Relaxed structures: Mn2RuAl3

In Mn2RuAl3, a fraction x of the Al atoms was replaced by Ga. Every composition used one cell of 12 atoms with 6 of these sites, and the atoms and the lattice relaxed.

Mn2RuAl3 (P4/mmm), spin-polarized, relaxed in r2SCAN:
{"group": "P4/mmm", "cell": {"a": 3.053, "c": 8.731}, "sites": [["Al", "1d", 0.5, 0.5, 0.5], ["Al", "2h", 0.5, 0.5, 0.1572], ["Mn", "2g", 0, 0, 0.336], ["Ru", "1a", 0, 0, 0]]}

Mn2RuAl3 (P4/mmm), spin-polarized, relaxed in r2SCAN+rVV10:
{"group": "P4/mmm", "cell": {"a": 3.046, "c": 8.708}, "sites": [["Al", "1d", 0.5, 0.5, 0.5], ["Al", "2h", 0.5, 0.5, 0.1577], ["Mn", "2g", 0, 0, 0.3361], ["Ru", "1a", 0, 0, 0]]}

Mn2RuAl3 (P4/mmm), spin-polarized, relaxed in HSE06:
{"group": "P4/mmm", "cell": {"a": 3.052, "c": 9.337}, "sites": [["Al", "1d", 0.5, 0.5, 0.5], ["Al", "2h", 0.5, 0.5, 0.1455], ["Mn", "2g", 0, 0, 0.3273], ["Ru", "1a", 0, 0, 0]]}

Mn2RuAl2Ga (I4mm), spin-polarized, relaxed in PBEsol:
{"group": "I4mm", "cell": {"a": 4.222, "c": 17.207}, "sites": [["Al", "2a", 0, 0, 0.0812], ["Al", "2a", 0, 0, 0.4173], ["Al", "2a", 0, 0, 0.7515], ["Al", "2a", 0, 0, 0.9165], ["Ga", "2a", 0, 0, 0.2503], ["Ga", "2a", 0, 0, 0.5844], ["Mn", "4b", 0, 0.5, 0.17], ["Mn", "4b", 0, 0.5, 0.3293], ["Ru", "4b", 0, 0.5, 0.0001]]}

Mn4Ru2Al3Ga3 (I4/mmm), spin-polarized, relaxed in r2SCAN:
{"group": "I4/mmm", "cell": {"a": 4.349, "c": 17.337}, "sites": [["Al", "2a", 0, 0, 0], ["Al", "4e", 0, 0, 0.3274], ["Ga", "2b", 0, 0, 0.5], ["Ga", "4e", 0, 0, 0.1685], ["Mn", "8g", 0, 0.5, 0.0823], ["Ru", "4d", 0, 0.5, 0.25]]}

Mn4Ru2Al3Ga3 (I4/mmm), spin-polarized, relaxed in PBEsol:
{"group": "I4/mmm", "cell": {"a": 4.235, "c": 17.122}, "sites": [["Al", "2a", 0, 0, 0], ["Al", "4e", 0, 0, 0.332], ["Ga", "2b", 0, 0, 0.5], ["Ga", "4e", 0, 0, 0.1651], ["Mn", "8g", 0, 0.5, 0.0796], ["Ru", "4d", 0, 0.5, 0.25]]}

Mn4Ru2Al3Ga3 (I4/mmm), spin-polarized, relaxed in r2SCAN+rVV10:
{"group": "I4/mmm", "cell": {"a": 4.333, "c": 17.283}, "sites": [["Al", "2a", 0, 0, 0], ["Al", "4e", 0, 0, 0.3277], ["Ga", "2b", 0, 0, 0.5], ["Ga", "4e", 0, 0, 0.1683], ["Mn", "8g", 0, 0.5, 0.0822], ["Ru", "4d", 0, 0.5, 0.25]]}

Mn4Ru2Al3Ga3 (I4/mmm), spin-polarized, relaxed in HSE06 (doubtful: it relaxed to a cell whose proportions differ from the given one's by over 8%):
{"group": "I4/mmm", "cell": {"a": 4.333, "c": 18.704}, "sites": [["Al", "2a", 0, 0, 0], ["Al", "4e", 0, 0, 0.3207], ["Ga", "2b", 0, 0, 0.5], ["Ga", "4e", 0, 0, 0.1743], ["Mn", "8g", 0, 0.5, 0.087], ["Ru", "4d", 0, 0.5, 0.25]]}

Mn4Ru2AlGa5 (I4mm), spin-polarized, not the ground state, unstable to distortion according to a learned potential, relaxed in PBEsol (doubtful: it relaxed to a cell whose proportions differ from the given one's by over 8%):
{"group": "I4mm", "cell": {"a": 4.257, "c": 16.958}, "sites": [["Al", "2a", 0, 0, 0.9169], ["Ga", "2a", 0, 0, 0.0839], ["Ga", "2a", 0, 0, 0.2501], ["Ga", "2a", 0, 0, 0.4148], ["Ga", "2a", 0, 0, 0.5844], ["Ga", "2a", 0, 0, 0.7515], ["Mn", "4b", 0, 0.5, 0.1714], ["Mn", "4b", 0, 0.5, 0.3277], ["Ru", "4b", 0, 0.5, 0.0002]]}

Mn2RuGa3 (P4/mmm), spin-polarized, relaxed in r2SCAN:
{"group": "P4/mmm", "cell": {"a": 3.031, "c": 9.27}, "sites": [["Ga", "1d", 0.5, 0.5, 0.5], ["Ga", "2h", 0.5, 0.5, 0.1531], ["Mn", "2g", 0, 0, 0.3258], ["Ru", "1a", 0, 0, 0]]}

Mn2RuGa3 (P4/mmm), spin-polarized, relaxed in r2SCAN+rVV10:
{"group": "P4/mmm", "cell": {"a": 3.021, "c": 9.193}, "sites": [["Ga", "1d", 0.5, 0.5, 0.5], ["Ga", "2h", 0.5, 0.5, 0.1543], ["Mn", "2g", 0, 0, 0.3265], ["Ru", "1a", 0, 0, 0]]}
